Relaxed structures: MnAl

The amount of Nb in MnAl was varied, by putting it in place of one Al atom in cells of 32, 16 and 8 atoms. In each cell the atoms and the lattice relaxed.

MnAl (P4/mmm), spin-polarized, relaxed in LAK (VASP) (doubtful):
{"group": "P4/mmm", "cell": {"a": 2.801, "c": 3.783}, "sites": [["Al", "1d", 0.5, 0.5, 0.5], ["Mn", "1a", 0, 0, 0]]}

MnAl (P4/mmm), spin-polarized, relaxed in HISS (our DFT code) (doubtful):
{"group": "P4/mmm", "cell": {"a": 2.85, "c": 4.002}, "sites": [["Al", "1d", 0.5, 0.5, 0.5], ["Mn", "1a", 0, 0, 0]]}

MnAl (P4/mmm), spin-polarized, relaxed in WC (SIESTA):
{"group": "P4/mmm", "cell": {"a": 2.735, "c": 3.464}, "sites": [["Al", "1d", 0.5, 0.5, 0.5], ["Mn", "1a", 0, 0, 0]]}

Nb substituting for Al in MnAl (P4/mmm), 6.25% Nb, spin-polarized, relaxed in r2SCAN (our DFT code):
{"group": "I4/mmm", "cell": {"a": 7.776, "c": 14.296}, "sites": [["Al", "2b", 0, 0, 0.5], ["Al", "4c", 0, 0.5, 0], ["Al", "4d", 0, 0.5, 0.25], ["Al", "4e", 0, 0, 0.2457], ["Al", "8f", 0.25, 0.25, 0.25], ["Al", "8h", 0.2458, 0.2458, 0.5], ["Mn", "16n", 0, 0.2485, 0.3734], ["Mn", "16n", 0, 0.2549, 0.1239], ["Nb", "2a", 0, 0, 0]]}

Nb substituting for Al in MnAl (P4/mmm), 6.25% Nb, spin-polarized, relaxed in PBEsol (our DFT code):
{"group": "I4/mmm", "cell": {"a": 7.809, "c": 13.456}, "sites": [["Al", "2b", 0, 0, 0.5], ["Al", "4c", 0, 0.5, 0], ["Al", "4d", 0, 0.5, 0.25], ["Al", "4e", 0, 0, 0.2446], ["Al", "8f", 0.25, 0.25, 0.25], ["Al", "8h", 0.2469, 0.2469, 0.5], ["Mn", "16n", 0, 0.2483, 0.3732], ["Mn", "16n", 0, 0.2556, 0.1241], ["Nb", "2a", 0, 0, 0]]}

Nb substituting for Al in MnAl (P4/mmm), 6.25% Nb, spin-polarized, relaxed in HSE06 (our DFT code) (doubtful):
{"group": "I4/mmm", "cell": {"a": 8.136, "c": 15.023}, "sites": [["Al", "2b", 0, 0, 0.5], ["Al", "4c", 0, 0.5, 0], ["Al", "4d", 0, 0.5, 0.25], ["Al", "4e", 0, 0, 0.2459], ["Al", "8f", 0.25, 0.25, 0.25], ["Al", "8h", 0.2487, 0.2487, 0.5], ["Mn", "16n", 0, 0.2464, 0.3726], ["Mn", "16n", 0, 0.2545, 0.1226], ["Nb", "2a", 0, 0, 0]]}

Nb substituting for Al in MnAl (P4/mmm), 12.5% Nb, spin-polarized, relaxed in r2SCAN (our DFT code):
{"group": "I4/mmm", "cell": {"a": 8.629, "c": 6.14}, "sites": [["Al", "2b", 0, 0, 0.5], ["Al", "4c", 0, 0.5, 0], ["Al", "8h", 0.2465, 0.2465, 0], ["Mn", "16n", 0, 0.252, 0.2546], ["Nb", "2a", 0, 0, 0]]}

Nb substituting for Al in MnAl (P4/mmm), 12.5% Nb, spin-polarized, relaxed in PBEsol (our DFT code):
{"group": "I4/mmm", "cell": {"a": 8.271, "c": 5.871}, "sites": [["Al", "2b", 0, 0, 0.5], ["Al", "4c", 0, 0.5, 0], ["Al", "8h", 0.2483, 0.2483, 0], ["Mn", "16n", 0, 0.2538, 0.2551], ["Nb", "2a", 0, 0, 0]]}

Nb substituting for Al in MnAl (P4/mmm), 12.5% Nb, spin-polarized, relaxed in HSE06 (our DFT code):
{"group": "I4/mmm", "cell": {"a": 8.861, "c": 6.284}, "sites": [["Al", "2b", 0, 0, 0.5], ["Al", "4c", 0, 0.5, 0], ["Al", "8h", 0.2416, 0.2416, 0], ["Mn", "16n", 0, 0.2509, 0.259], ["Nb", "2a", 0, 0, 0]]}

Nb substituting for Al in MnAl (P4/mmm), 12.5% Nb, spin-polarized, relaxed in HISS (our DFT code):
{"group": "I4/mmm", "cell": {"a": 8.867, "c": 6.437}, "sites": [["Al", "2b", 0, 0, 0.5], ["Al", "4c", 0, 0.5, 0], ["Al", "8h", 0.2394, 0.2394, 0], ["Mn", "16n", 0, 0.2503, 0.2624], ["Nb", "2a", 0, 0, 0]]}

Nb substituting for Al in MnAl (P4/mmm), 25% Nb, spin-polarized, relaxed in r2SCAN (our DFT code):
{"group": "Im-3m", "cell": {"a": 6.176}, "sites": [["Al", "6b", 0, 0, 0.5], ["Mn", "8c", 0.25, 0.25, 0.25], ["Nb", "2a", 0, 0, 0]]}

Nb substituting for Al in MnAl (P4/mmm), 25% Nb, spin-polarized, relaxed in PBEsol (our DFT code):
{"group": "Im-3m", "cell": {"a": 5.891}, "sites": [["Al", "6b", 0, 0, 0.5], ["Mn", "8c", 0.25, 0.25, 0.25], ["Nb", "2a", 0, 0, 0]]}

Nb substituting for Al in MnAl (P4/mmm), 25% Nb, spin-polarized, relaxed in LDA (VASP):
{"group": "Im-3m", "cell": {"a": 5.843}, "sites": [["Al", "6b", 0, 0, 0.5], ["Mn", "8c", 0.25, 0.25, 0.25], ["Nb", "2a", 0, 0, 0]]}

Nb substituting for Al in MnAl (P4/mmm), 25% Nb, spin-polarized, relaxed in LAK (VASP):
{"group": "Im-3m", "cell": {"a": 6.287}, "sites": [["Al", "6b", 0, 0, 0.5], ["Mn", "8c", 0.25, 0.25, 0.25], ["Nb", "2a", 0, 0, 0]]}

Nb substituting for Al in MnAl (P4/mmm), 25% Nb, spin-polarized, relaxed in HSE06 (our DFT code):
{"group": "Im-3m", "cell": {"a": 6.299}, "sites": [["Al", "6b", 0, 0, 0.5], ["Mn", "8c", 0.25, 0.25, 0.25], ["Nb", "2a", 0, 0, 0]]}

Nb substituting for Al in MnAl (P4/mmm), 25% Nb, spin-polarized, relaxed in HISS (our DFT code):
{"group": "Im-3m", "cell": {"a": 6.363}, "sites": [["Al", "6b", 0, 0, 0.5], ["Mn", "8c", 0.25, 0.25, 0.25], ["Nb", "2a", 0, 0, 0]]}

Nb substituting for Al in MnAl (P4/mmm), 25% Nb, spin-polarized, relaxed in WC (SIESTA):
{"group": "Im-3m", "cell": {"a": 5.916}, "sites": [["Al", "6b", 0, 0, 0.5], ["Mn", "8c", 0.25, 0.25, 0.25], ["Nb", "2a", 0, 0, 0]]}
